Computed properties of TiPdSi (F222)

This crystal was derived from TiGeSi (F222; itself made from TiSi2 by substitution) by replacing Ge by Pd.

Method
Structure relaxed by PBE in the program GPAW. Also run on that structure: r2SCAN (VASP). Relaxed separately: the machine-learned potential SevenNet-l3i5.

Computing times, on virtual CPUs of a shared server
Method | k-points | One run
PBE (GPAW) | 9×9×9 | 2 min on 6 CPUs
r2SCAN (VASP) | 9×9×9 | not given
SevenNet-l3i5 | n/a | under 1 s on 1 CPU
One run is the wall time to compute the 6-atom cell from scratch, at fixed geometry with those k-points, plus any analysis of its bands, orbitals and charges, which differs between methods.

A machine-learned potential finds that this structure, once disturbed, distorts and gains at least 44 meV per atom. The density of states is a broadened average over interpolated bands, and can be 20% or more from the value at the Fermi level itself.

Structure
The crystal is orthorhombic (F222). Its primitive cell in extended XYZ format, in Å:
6
Lattice="0 4.2361 4.421 2.4429 0 4.421 2.4429 4.2361 0" pbc="T T T"
Si 2.443 6.923 4.421
Si 2.443 1.549 4.421
Ti 2.443 4.236 4.421
Ti 3.664 6.354 6.632
Pd 1.221 0.77 2.211
Pd 1.221 3.466 2.211

Stability
At 0 K, SevenNet-l3i5 finds a vibration that is very soft or unstable.

Properties
Property | PBE | SevenNet-l3i5 | r2SCAN
Formation energy (eV/atom) | −0.425 | −0.562 | n/a
Volume per atom (Å³) | 15.25 | 15.36 | n/a
Density of states at E_F (states/eV per atom) | 0.82 | n/a | 0.74

It has no band gap in PBE.